Relaxed structures: GdV4Mn3O12

One point defect at a time was put into GdV4Mn3O12: V vacancy; Mn vacancy; Gd-on-Mn antisite. The perfect cell has 40 atoms. Its lattice was held, and the atoms relaxed.

GdV4Mn3O12 (Im-3), spin-polarized, relaxed in PBEsol:
{"group": "Im-3", "cell": {"a": 7.361}, "sites": [["Gd", "2a", 0, 0, 0], ["Mn", "6b", 0, 0, 0.5], ["O", "24g", 0, 0.1782, 0.3028], ["V", "8c", 0.25, 0.25, 0.25]]}

A neutral V vacancy in GdV4Mn3O12 (Im-3), 40-atom cell, spin-polarized, relaxed in PBEsol:
{"group": "R-3", "cell": {"a": 10.41, "c": 12.749}, "sites": [["Gd", "6c", 0, 0, 0.2782], ["Mn", "18f", 0.0067, 0.5079, 0.2454], ["O", "18f", 0.0177, 0.854, 0.9121], ["O", "18f", 0.0205, 0.8462, 0.4063], ["O", "18f", 0.0415, 0.7766, 0.207], ["O", "18f", 0.0419, 0.7874, 0.707], ["V", "3a", 0, 0, 0], ["V", "9d", 0, 0.5, 0.5], ["V", "9e", 0, 0.5, 0]]}

A neutral Mn vacancy in GdV4Mn3O12 (Im-3), 40-atom cell, spin-polarized, relaxed in PBEsol:
{"group": "Pmm2", "cell": {"a": 7.361, "b": 7.361, "c": 7.361}, "sites": [["Gd", "1b", 0, 0.5, 0.9992], ["Gd", "1c", 0.5, 0, 0.4992], ["Mn", "1a", 0, 0, 0.4992], ["Mn", "1a", 0, 0, 0.9992], ["Mn", "1c", 0.5, 0, 0.9992], ["Mn", "1d", 0.5, 0.5, 0.4991], ["Mn", "1d", 0.5, 0.5, 0.9992], ["O", "2e", 0.1983, 0, 0.6746], ["O", "2e", 0.1984, 0, 0.3237], ["O", "2f", 0.3013, 0.5, 0.8205], ["O", "2f", 0.3014, 0.5, 0.1779], ["O", "2g", 0, 0.3053, 0.2836], ["O", "2g", 0, 0.3053, 0.7148], ["O", "2h", 0.5, 0.1785, 0.8013], ["O", "2h", 0.5, 0.1785, 0.197], ["O", "4i", 0.183, 0.1925, 0.9992], ["O", "4i", 0.3237, 0.3007, 0.4992], ["V", "4i", 0.2419, 0.2535, 0.7451], ["V", "4i", 0.242, 0.2535, 0.2532]]}

A neutral Gd-on-Mn antisite in GdV4Mn3O12 (Im-3), 40-atom cell, spin-polarized, relaxed in PBEsol:
40
Lattice="7.3608 0 0 0 0 -7.3608 0 7.3608 0" pbc="T T T"
O 7.358 2.187 -6.05
O 7.358 5.117 -6.05
O 2.36 3.681 -5.878
O 4.995 3.68 -5.875
V 1.891 1.857 -5.584
V 5.465 1.855 -5.585
V 1.85 5.497 -5.531
V 5.506 5.498 -5.532
O 1.418 7.349 -5.324
O 5.938 7.349 -5.326
O 3.678 1.475 -4.971
O 3.678 5.886 -4.983
Gd 7.358 0.386 -3.684
O 1.405 2.306 -3.684
O 5.95 2.305 -3.684
Gd 3.683 3.689 -3.684
Mn 7.358 3.723 -3.684
O 1.436 5.047 -3.684
O 5.919 5.047 -3.684
Mn 3.677 7.35 -3.684
O 3.678 1.475 -2.397
O 3.678 5.886 -2.384
O 1.418 7.35 -2.045
O 5.938 7.349 -2.042
V 1.891 1.857 -1.784
V 5.465 1.855 -1.783
V 1.85 5.497 -1.837
V 5.506 5.498 -1.836
O 2.361 3.681 -1.49
O 4.996 3.68 -1.493
O 7.358 2.187 -1.318
O 7.358 5.117 -1.318
O 2.3 1.345 -0.004
O 5.051 1.347 -0.004
Mn 7.359 3.656 -0.004
Mn 3.68 3.777 -0.004
O 2.276 5.955 -0.004
O 5.074 5.951 -0.003
Gd 0.005 7.323 -0.003
Mn 3.677 7.313 -0.004
